Relaxed structures: Ti2TaCu6

In Ti2TaCu6 at 4.5 GPa, every Ta atom was replaced by Nb, Mo or W. Each began in the structure of Ti2TaCu6, and the atoms and the lattice relaxed at 4.5 GPa within its symmetry.

Ti2TaCu6 (P6/mmm), at 4.5 GPa, relaxed in SCAN+rVV10 (VASP):
{"group": "P6/mmm", "cell": {"a": 7.192, "c": 2.531}, "sites": [["Cu", "6k", 0, 0.3349, 0.5], ["Ta", "1a", 0, 0, 0], ["Ti", "2c", "1/3", "2/3", 0]]}

Ti2NbCu6 (P6/mmm), at 4.5 GPa, relaxed in r2SCAN (VASP):
{"group": "P6/mmm", "cell": {"a": 7.278, "c": 2.52}, "sites": [["Cu", "6k", 0, 0.3354, 0.5], ["Nb", "1a", 0, 0, 0], ["Ti", "2c", "1/3", "2/3", 0]]}

Ti2NbCu6 (P6/mmm), at 4.5 GPa, relaxed in PBEsol (GPAW):
{"group": "P6/mmm", "cell": {"a": 7.246, "c": 2.509}, "sites": [["Cu", "6k", 0, 0.3351, 0.5], ["Nb", "1a", 0, 0, 0], ["Ti", "2c", "1/3", "2/3", 0]]}

Ti2NbCu6 (P6/mmm), at 4.5 GPa, relaxed in SCAN+rVV10 (VASP):
{"group": "P6/mmm", "cell": {"a": 7.207, "c": 2.521}, "sites": [["Cu", "6k", 0, 0.3354, 0.5], ["Nb", "1a", 0, 0, 0], ["Ti", "2c", "1/3", "2/3", 0]]}

Ti2MoCu6 (P6/mmm), at 4.5 GPa, relaxed in r2SCAN (VASP):
{"group": "P6/mmm", "cell": {"a": 7.247, "c": 2.487}, "sites": [["Cu", "6k", 0, 0.3331, 0.5], ["Mo", "1a", 0, 0, 0], ["Ti", "2c", "1/3", "2/3", 0]]}

Ti2MoCu6 (P6/mmm), at 4.5 GPa, relaxed in PBEsol (GPAW):
{"group": "P6/mmm", "cell": {"a": 7.214, "c": 2.48}, "sites": [["Cu", "6k", 0, 0.333, 0.5], ["Mo", "1a", 0, 0, 0], ["Ti", "2c", "1/3", "2/3", 0]]}

Ti2MoCu6 (P6/mmm), at 4.5 GPa, relaxed in SCAN+rVV10 (VASP):
{"group": "P6/mmm", "cell": {"a": 7.178, "c": 2.485}, "sites": [["Cu", "6k", 0, 0.3331, 0.5], ["Mo", "1a", 0, 0, 0], ["Ti", "2c", "1/3", "2/3", 0]]}

Ti2WCu6 (P6/mmm), at 4.5 GPa, relaxed in r2SCAN (VASP):
{"group": "P6/mmm", "cell": {"a": 7.237, "c": 2.504}, "sites": [["Cu", "6k", 0, 0.333, 0.5], ["Ti", "2c", "1/3", "2/3", 0], ["W", "1a", 0, 0, 0]]}

Ti2WCu6 (P6/mmm), at 4.5 GPa, relaxed in PBEsol (GPAW):
{"group": "P6/mmm", "cell": {"a": 7.207, "c": 2.497}, "sites": [["Cu", "6k", 0, 0.3331, 0.5], ["Ti", "2c", "1/3", "2/3", 0], ["W", "1a", 0, 0, 0]]}

Ti2WCu6 (P6/mmm), at 4.5 GPa, relaxed in SCAN+rVV10 (VASP):
{"group": "P6/mmm", "cell": {"a": 7.168, "c": 2.495}, "sites": [["Cu", "6k", 0, 0.3328, 0.5], ["Ti", "2c", "1/3", "2/3", 0], ["W", "1a", 0, 0, 0]]}
